AuPN2 (I-42d)

AuPN2 was derived from CuPN2 (I-42d) by replacing Cu by Au.

Method
r2SCAN: meta-GGA DFT (VASP), gave the structure
HSE06: hybrid DFT (VASP), at the r2SCAN geometry
PBEsol: plane-wave DFT (VASP), relaxed for itself

Computing times, on virtual CPUs of a shared Intel Xeon server
Method | k-points | One run
r2SCAN (VASP) | 9×9×9 | 3.7 min on 2 CPUs
PBEsol (VASP) | 9×9×9 | 71 s on 1 CPU
HSE06 (VASP) | 5×5×5 | 9.2 min on 16 CPUs
One run is the wall time to compute the 8-atom cell from scratch, at fixed geometry with those k-points, plus any analysis of its bands, orbitals and charges, which differs between methods.

A machine-learned potential finds that this structure, once disturbed, distorts and gains at least 18 meV per atom. The formation energy's elemental references include orthorhombic P.

Structure
The crystal is tetragonal (I-42d). Its primitive cell in JSON:
{"lattice_angstrom": [[-2.4218, 2.4218, 3.8047], [2.4218, -2.4218, 3.8047], [2.4218, 2.4218, -3.8047]], "species": ["N", "N", "N", "N", "P", "P", "Au", "Au"], "fractional": [[0.4919, 0.625, 0.3669], [0.375, 0.7419, 0.8669], [0.2581, 0.125, 0.6331], [0.875, 0.5081, 0.1331], [0.25, 0.75, 0.5], [0.5, 0.5, 0.0], [0.75, 0.25, 0.5], [0.0, 0.0, 0.0]]}

Properties
Band gap (eV): r2SCAN gives 0.81, HSE06 gives 1.79, PBEsol gives 0.57
Formation energy (eV/atom): r2SCAN gives 0.092, PBEsol gives 0.095
Volume per atom (Å³): r2SCAN gives 11.16, PBEsol gives 11.04
Harmonic-mean electron mass (m_e): r2SCAN gives 0.477, PBEsol gives 0.454

In r2SCAN the gap is indirect; the valence edge is mainly Au d and N p; the conduction edge is mainly Au s and N s. Local-orbital BLYP in the program SIESTA disagrees on the formation energy, giving 0.273 eV/atom.

Stability
At 0 K, PBEsol finds it unstable against strain, though local-orbital BLYP in the program SIESTA finds no imaginary vibration at the zone centre. In r2SCAN it is unstable against its elements.